Relaxed structures: TiSnSSe3

One point defect at a time was put into a sheet of TiSnSSe3: S vacancy (3-fold site); Sn-on-Se antisite (site 4 of 6); Se vacancy (site 5 of 6). The perfect cell has 36 atoms. Its lattice was held, and the atoms relaxed.

A sheet of TiSnSSe3, relaxed in r2SCAN:
36
Lattice="12.9711 0 0 0 10.9419 0 0 0 16.1657" pbc="T T F"
Se 10.891 0 6.504
Se 10.891 3.647 6.504
Se 10.891 7.295 6.504
S 4.374 0 6.6
Se 1.046 1.824 6.559
S 7.482 1.824 6.597
S 4.374 3.647 6.6
Se 1.046 5.471 6.559
S 7.482 5.471 6.597
S 4.374 7.295 6.6
Se 1.046 9.118 6.559
S 7.482 9.118 6.597
Ti 6.45 0 7.799
Ti 6.45 3.647 7.799
Ti 6.45 7.295 7.799
Ti 0.004 0 8.07
Sn 3.302 1.824 8.099
Sn 9.711 1.824 8.081
Ti 0.004 3.647 8.07
Sn 3.302 5.471 8.099
Sn 9.711 5.471 8.081
Ti 0.004 7.295 8.07
Sn 3.302 9.118 8.099
Sn 9.711 9.118 8.081
Se 8.477 0 9.549
Se 5.552 1.824 9.494
Se 8.477 3.647 9.549
Se 5.552 5.471 9.494
Se 8.477 7.295 9.549
Se 5.552 9.118 9.494
Se 2.069 0 9.634
Se 11.982 1.824 9.594
Se 2.069 3.647 9.634
Se 11.982 5.471 9.594
Se 2.069 7.295 9.634
Se 11.982 9.118 9.594

A sheet of TiSnSSe3, relaxed in PBEsol:
36
Lattice="12.9009 0 0 0 10.6846 0 0 0 16.1657" pbc="T T F"
S 7.532 1.781 6.408
S 7.532 5.342 6.408
S 7.532 8.904 6.408
S 4.359 0 6.511
S 4.359 3.562 6.511
S 4.359 7.123 6.511
Se 11.036 0 6.574
Se 11.036 3.562 6.574
Se 11.036 7.123 6.574
Se 0.953 1.781 6.722
Se 0.953 5.342 6.722
Se 0.953 8.904 6.722
Ti 6.443 0 7.558
Ti 6.443 3.562 7.558
Ti 6.443 7.123 7.558
Sn 9.666 1.781 8.032
Sn 9.666 5.342 8.032
Sn 9.666 8.904 8.032
Sn 3.259 1.781 8.068
Sn 3.259 5.342 8.068
Sn 3.259 8.904 8.068
Ti 0.012 0 8.382
Ti 0.012 3.562 8.382
Ti 0.012 7.123 8.382
Se 5.587 1.781 9.342
Se 5.587 5.342 9.342
Se 5.587 8.904 9.342
Se 8.242 0 9.448
Se 8.242 3.562 9.448
Se 8.242 7.123 9.448
Se 2.077 0 9.754
Se 11.791 1.781 9.784
Se 2.077 3.562 9.754
Se 11.791 5.342 9.784
Se 2.077 7.123 9.754
Se 11.791 8.904 9.784

A neutral S vacancy (3-fold site) in a sheet of TiSnSSe3, 36-atom cell, relaxed in r2SCAN (doubtful: the result may have an error that comes from the set-up or the analysis):
35
Lattice="12.9711 0 0 0 10.9419 0 0 0 16.1657" pbc="T T F"
Se 10.972 3.656 6.419
Se 10.972 7.286 6.419
Se 10.944 0 6.478
S 7.471 5.471 6.491
S 7.469 1.744 6.594
Se 1.076 1.788 6.6
S 4.368 3.613 6.64
Se 1.098 5.471 6.586
S 4.368 7.329 6.64
Se 1.076 9.154 6.6
S 7.469 9.198 6.594
Ti 6.468 3.656 7.72
Ti 6.468 7.285 7.72
Sn 9.755 1.874 7.974
Ti 12.964 3.68 8.045
Sn 9.689 5.471 7.978
Ti 12.964 7.262 8.045
Sn 9.755 9.068 7.974
Ti 6.834 0 8.132
Sn 3.324 5.471 8.139
Ti 12.891 0 8.193
Sn 3.108 1.958 8.266
Sn 3.108 8.984 8.266
Se 5.485 1.762 9.37
Se 5.485 9.18 9.37
Se 8.43 3.636 9.475
Se 5.604 5.471 9.453
Se 11.919 5.471 9.541
Se 8.43 7.306 9.475
Se 11.956 1.862 9.599
Se 11.956 9.08 9.599
Se 2.023 0 9.703
Se 8.633 0 9.679
Se 2.001 3.721 9.747
Se 2.001 7.221 9.747

A neutral S vacancy (3-fold site) in a sheet of TiSnSSe3, 36-atom cell, relaxed in PBEsol (doubtful: the result may have an error that comes from the set-up or the analysis):
35
Lattice="12.9009 0 0 0 10.6846 0 0 0 16.1657" pbc="T T F"
S 7.472 5.342 6.375
Se 11.011 0 6.541
S 7.489 1.695 6.488
S 4.352 3.492 6.535
Se 11.051 3.577 6.469
Se 11.051 7.107 6.469
S 4.352 7.193 6.535
S 7.489 8.99 6.488
Se 0.951 1.725 6.685
Se 1.026 5.342 6.666
Se 0.951 8.959 6.685
Ti 6.433 3.548 7.573
Ti 6.433 7.137 7.573
Sn 9.609 5.342 7.933
Ti 6.807 0 8.039
Sn 9.698 1.837 7.969
Sn 9.698 8.848 7.969
Sn 3.323 5.342 8.051
Sn 3.095 1.869 8.211
Ti 0.012 3.59 8.248
Ti 0.012 7.095 8.248
Sn 3.095 8.816 8.211
Ti 12.811 0 8.397
Se 5.499 1.744 9.29
Se 5.628 5.342 9.331
Se 5.499 8.94 9.29
Se 8.279 3.559 9.424
Se 8.279 7.125 9.424
Se 8.526 0 9.656
Se 11.818 1.838 9.74
Se 11.786 5.342 9.658
Se 11.818 8.846 9.74
Se 1.977 0 9.796
Se 2.029 3.622 9.779
Se 2.029 7.063 9.779

A neutral Sn-on-Se antisite (site 4 of 6) in a sheet of TiSnSSe3, 36-atom cell, relaxed in r2SCAN:
36
Lattice="12.9711 0 0 0 10.9419 0 0 0 16.1657" pbc="T T F"
Se 1.065 5.583 6.386
Se 1.065 9.006 6.386
Se 10.875 0.013 6.481
Se 10.875 3.634 6.481
S 4.489 7.295 6.535
Se 10.846 7.295 6.48
Se 1.004 1.824 6.6
S 7.344 1.824 6.561
S 4.388 0.057 6.681
S 4.388 3.591 6.681
S 7.438 5.462 6.667
S 7.438 9.127 6.667
Ti 0.069 3.859 7.721
Ti 0.069 10.73 7.721
Sn 9.467 1.824 7.844
Ti 6.502 7.295 7.932
Ti 6.433 3.668 7.954
Sn 3.365 5.535 7.971
Sn 3.365 9.055 7.971
Ti 6.433 10.921 7.954
Sn 9.661 5.495 8.073
Ti 12.933 7.295 8.052
Sn 9.661 9.094 8.073
Sn 3.297 1.824 8.244
Se 11.964 5.398 9.481
Se 2.012 7.295 9.524
Se 11.964 9.191 9.481
Se 8.51 0.043 9.573
Se 5.538 1.824 9.622
Se 8.51 3.604 9.573
Se 5.48 5.466 9.561
Se 8.451 7.295 9.639
Se 5.48 9.124 9.561
Se 1.846 3.666 9.667
Se 1.846 10.923 9.667
Sn 12.924 1.824 10.279

A neutral Sn-on-Se antisite (site 4 of 6) in a sheet of TiSnSSe3, 36-atom cell, relaxed in PBEsol:
36
Lattice="12.9009 0 0 0 10.6846 0 0 0 16.1657" pbc="T T F"
Se 10.839 3.582 6.438
Se 1.069 5.483 6.375
Se 1.069 8.763 6.375
Se 10.839 10.664 6.438
S 7.336 1.781 6.527
S 4.463 7.123 6.537
Se 10.808 7.123 6.499
Se 1.025 1.781 6.63
S 7.418 5.338 6.637
S 7.418 8.908 6.637
S 4.363 0.095 6.693
S 4.363 3.467 6.693
Ti 0.061 3.782 7.695
Ti 0.061 10.464 7.695
Sn 9.474 1.781 7.843
Ti 6.41 3.576 7.886
Ti 6.455 7.123 7.898
Ti 6.41 10.671 7.886
Sn 3.346 5.388 8.01
Sn 3.346 8.858 8.01
Sn 9.612 5.369 8.109
Ti 12.879 7.123 8.063
Sn 9.612 8.877 8.109
Sn 3.294 1.781 8.37
Se 11.916 5.248 9.503
Se 11.916 8.998 9.503
Se 8.41 0.054 9.575
Se 5.593 1.781 9.633
Se 8.41 3.508 9.575
Se 5.491 5.325 9.561
Se 1.97 7.123 9.57
Se 5.491 8.921 9.561
Se 1.774 3.616 9.696
Se 8.335 7.123 9.666
Se 1.774 10.63 9.696
Sn 12.716 1.781 10.157

A neutral Se vacancy (site 5 of 6) in a sheet of TiSnSSe3, 36-atom cell, relaxed in r2SCAN:
35
Lattice="12.9711 0 0 0 10.9419 0 0 0 16.1657" pbc="T T F"
Se 10.749 0 6.343
Se 10.915 3.65 6.542
S 4.454 3.727 6.543
S 4.454 7.215 6.543
Se 10.915 7.292 6.542
S 4.426 0 6.574
Se 1.09 1.759 6.628
S 7.473 1.857 6.609
Se 1.039 5.471 6.573
S 7.473 9.085 6.609
Se 1.09 9.183 6.628
S 7.507 5.471 6.665
Ti 6.535 0 7.777
Ti 12.651 0 7.781
Sn 3.425 1.959 7.905
Ti 6.48 3.679 7.895
Ti 6.48 7.263 7.895
Sn 3.425 8.983 7.905
Sn 9.677 1.858 8.111
Ti 12.958 3.671 8.097
Sn 3.251 5.471 8.128
Ti 12.958 7.271 8.097
Sn 9.677 9.084 8.111
Sn 9.723 5.471 8.163
Se 12.023 1.734 9.531
Se 5.497 1.782 9.489
Se 5.507 5.471 9.53
Se 5.497 9.16 9.489
Se 12.023 9.208 9.531
Se 8.448 0 9.567
Se 2.067 3.559 9.62
Se 8.44 3.635 9.637
Se 12.02 5.471 9.648
Se 8.44 7.307 9.637
Se 2.067 7.383 9.62

A neutral Se vacancy (site 5 of 6) in a sheet of TiSnSSe3, 36-atom cell, relaxed in PBEsol:
35
Lattice="12.9009 0 0 0 10.6846 0 0 0 16.1657" pbc="T T F"
Se 10.78 0 6.351
S 4.439 0 6.46
S 7.495 1.837 6.451
S 4.388 3.618 6.503
S 7.537 5.342 6.542
S 4.388 7.066 6.503
S 7.495 8.847 6.451
Se 10.99 3.587 6.608
Se 10.99 7.097 6.608
Se 1.033 1.74 6.737
Se 0.936 5.342 6.717
Se 1.033 8.945 6.737
Ti 6.516 0 7.553
Ti 6.44 3.598 7.695
Ti 6.44 7.087 7.695
Ti 12.572 0 7.902
Sn 3.403 1.863 7.937
Sn 3.403 8.821 7.937
Sn 9.627 1.829 8.065
Sn 3.198 5.342 8.142
Sn 9.627 8.855 8.065
Sn 9.708 5.342 8.194
Ti 0.016 3.557 8.346
Ti 0.016 7.127 8.346
Se 5.585 1.711 9.382
Se 5.528 5.342 9.417
Se 5.585 8.973 9.382
Se 8.28 0 9.466
Se 8.238 3.544 9.568
Se 8.238 7.14 9.568
Se 11.861 1.68 9.664
Se 2.078 3.451 9.739
Se 2.078 7.234 9.739
Se 11.861 9.005 9.664
Se 11.895 5.342 9.823
